Relaxed structures: MgZn2Se2Te

In MgZn2Se2Te, every Zn atom was replaced by Cd or Hg. Each began in the structure of MgZn2Se2Te, and the atoms and the lattice relaxed within its symmetry.

MgZn2Se2Te (Cm), relaxed in r2SCAN:
{"group": "Cm", "cell": {"a": 13.833, "b": 4.188, "c": 5.924, "beta": 115.13}, "sites": [["Mg", "2a", 0.4893, 0.5, 0.0053], ["Se", "2a", 0.331, 0.5, 0.5699], ["Se", "2a", 0.4994, 0, 0.2653], ["Te", "2a", 0.1714, 0, 0.9143], ["Zn", "2a", 0.1692, 0.5, 0.646], ["Zn", "2a", 0.3396, 0, 0.3492]]}

MgCd2Se2Te (Cm), relaxed in r2SCAN:
{"group": "Cm", "cell": {"a": 14.567, "b": 4.407, "c": 6.186, "beta": 114.87}, "sites": [["Cd", "2a", 0.1668, 0.5, 0.6905], ["Cd", "2a", 0.3423, 0, 0.3329], ["Mg", "2a", 0.4904, 0.5, 0.9743], ["Se", "2a", 0.339, 0.5, 0.0851], ["Se", "2a", 0.4981, 0, 0.7609], ["Te", "2a", 0.1635, 0, 0.4063]]}

MgHg2Se2Te (Cm), relaxed in PBEsol:
{"group": "Cm", "cell": {"a": 14.494, "b": 4.416, "c": 6.154, "beta": 114.85}, "sites": [["Hg", "2a", 0.169, 0.5, 0.6883], ["Hg", "2a", 0.3408, 0, 0.3361], ["Mg", "2a", 0.4891, 0.5, 0.9689], ["Se", "2a", 0.339, 0.5, 0.0882], ["Se", "2a", 0.4996, 0, 0.7623], ["Te", "2a", 0.1625, 0, 0.4062]]}

MgCd2Se2Te (Cm), held on the lattice of MgZn2Se2Te, relaxed in r2SCAN:
{"group": "Cm", "cell": {"a": 13.833, "b": 4.188, "c": 5.924, "beta": 115.13}, "sites": [["Cd", "2a", 0.1669, 0.5, 0.6414], ["Cd", "2a", 0.3423, 0, 0.3506], ["Mg", "2a", 0.489, 0.5, 0.0091], ["Se", "2a", 0.3411, 0.5, 0.5944], ["Se", "2a", 0.499, 0, 0.2321], ["Te", "2a", 0.1618, 0, 0.9224]]}

MgCd2Se2Te (Cm), held on the lattice of MgZn2Se2Te, relaxed in PBEsol:
{"group": "Cm", "cell": {"a": 13.749, "b": 4.164, "c": 5.9, "beta": 115.11}, "sites": [["Cd", "2a", 0.1681, 0.5, 0.6445], ["Cd", "2a", 0.3421, 0, 0.3481], ["Mg", "2a", 0.4875, 0.5, 0.0085], ["Se", "2a", 0.0004, 0.5, 0.2361], ["Se", "2a", 0.3404, 0.5, 0.5905], ["Te", "2a", 0.1614, 0, 0.9223]]}
